Relaxed structures: GeSi5

In GeSi5, one Ge atom in 4 was replaced by C, Al or As. All runs used one cell of 24 atoms, in which the atoms and the lattice relaxed.

C substituting for Ge in GeSi5 (P-1), 1 in 4, relaxed in PBE (GPAW):
24
Lattice="-2.212 3.834 6.2629 2.2125 3.8373 -6.2648 -9.9416 -1.9184 0.0053" pbc="T T T"
Si -6.642 1.926 -5.873
Si -6.678 1.88 -3.552
Si -3.296 3.776 -3.546
Si -4.471 1.885 -2.755
Si -1.009 3.582 -2.826
Ge -7.68 3.856 -2.729
Si -7.786 0.001 -0.415
Si -4.43 1.916 -0.409
Si -1.108 3.834 -0.387
Si -7.735 3.837 -0.348
Si -4.372 5.752 -0.321
Si -5.552 -0.004 0.355
Si -8.833 1.914 0.42
Si -2.21 1.914 0.353
Si -5.52 3.835 0.404
Si -2.213 5.752 0.66
Ge -2.262 1.923 2.73
Si -5.44 3.885 2.747
C -2.265 5.748 2.717
Si -8.775 1.971 2.759
Ge -10.207 3.831 3.435
Si -3.2 4.09 3.445
Si -6.494 1.937 3.577
Si -3.328 3.83 5.862

Al substituting for Ge in GeSi5 (P-1), 1 in 4, relaxed in PBE (GPAW):
24
Lattice="-2.2579 3.8759 6.3807 2.2649 3.9133 -6.401 -10.1824 -1.9566 0.0035" pbc="T T T"
Si -6.783 1.963 -5.997
Si -6.724 1.942 -3.619
Si -3.384 3.907 -3.589
Ge -7.886 0.014 -2.772
Si -4.51 1.96 -2.808
Ge -7.88 3.898 -2.793
Si -1.189 3.909 -2.77
Si -7.885 -0.008 -0.354
Si -4.529 1.94 -0.416
Si -7.901 3.886 -0.366
Si -1.125 3.897 -0.407
Si -4.531 5.835 -0.444
Si -2.271 1.944 0.349
Si -2.285 5.845 0.311
Si -5.639 -0.006 0.424
Si -9.048 1.938 0.39
Si -5.642 3.891 0.403
Si -9.009 1.941 2.764
Ge -2.294 1.936 2.782
Si -5.666 3.865 2.796
Al -2.262 5.822 2.751
Si -6.809 1.927 3.57
Si -3.463 3.887 3.616
Si -3.388 3.86 5.977
